Relaxed structures: Ta2C

In Ta2C, one C atom in 9 was replaced by B or P. All runs used one cell of 27 atoms, in which the atoms and the lattice relaxed.

P substituting for C in Ta2C (P-3m1), 1 in 9, relaxed in PBEsol (GPAW):
{"group": "R-3m", "cell": {"a": 9.396, "c": 14.839}, "sites": [["C", "6c", 0, 0, 0.3326], ["C", "18f", 0, 0.3345, 0], ["P", "3a", 0, 0, 0], ["Ta", "18h", 0.0957, 0.5478, 0.7554], ["Ta", "18h", 0.1107, 0.2214, 0.4162], ["Ta", "18h", 0.1111, 0.2222, 0.7504]]}
